Computed properties of InB6N4P3 (Imm2)

The starting structure is that of BN (F-43m), with 1/7 of the B replaced by In and 3/7 of the N replaced by P in one ordered arrangement.

We optimised the atoms and lattice with plane-wave r2SCAN in VASP, keeping the symmetry. We then ran the hybrid HSE06 (VASP) on the result. For comparison we relaxed it with PBEsol (VASP).

Computing times, on virtual CPUs of a shared AMD EPYC server
Method | k-points | One run
r2SCAN (VASP) | 11×11×11 | 4.5 min on 12 CPUs
PBEsol (VASP) | 11×11×11 | 3.6 min on 6 CPUs
MS-PBEl (VASP) | 11×11×11 | 7.5 min on 6 CPUs
HSE06 (VASP) | 6×6×6 | 2.1 h on 16 CPUs
One run is the wall time to compute the 14-atom cell from scratch, at fixed geometry with those k-points, plus any analysis of its bands, orbitals and charges, which differs between methods.

The formation energy's elemental references include orthorhombic P. The density of states is a broadened average over interpolated bands, and can be 20% or more from the value at the Fermi level itself.

Property | Method and value
Band gap (eV) | r2SCAN gives 0.30, HSE06 gives 0.96, PBEsol gives 0.00
Formation energy (eV/atom) | r2SCAN gives −0.274, PBEsol gives −0.281
Volume per atom (Å³) | r2SCAN gives 9.50, PBEsol gives 9.40
Density of states within 0.4 eV of E_F (states/eV per atom) | PBEsol gives 0.09

In r2SCAN the valence edge is mainly P p, N p and B p; the conduction edge is mainly N p, B p and N s.

At 0 K, the machine-learned potential PET-OMat-S finds no imaginary vibration in a supercell of 56 atoms.

The crystal is orthorhombic (Imm2). Its primitive cell in fractional coordinates:
a, b, c = 2.965, 2.965, 15.279 Å; α, β, γ = 95.57°, 84.43°, 90°
B 0.0001 0.9998 0.9997
B 0.4443 0.5557 0.1113
B 0.8657 0.1343 0.2686
B 0.7116 0.2884 0.5768
B 0.1337 0.8663 0.7326
B 0.5559 0.4441 0.8882
N 0.973 0.527 0.0541
N 0.8389 0.6611 0.3222
N 0.2383 0.2617 0.5234
N 0.5274 0.9726 0.9452
P 0.4051 0.0949 0.1899
P 0.6722 0.8278 0.6556
P 0.0952 0.4048 0.8095
In 0.2886 0.7114 0.4227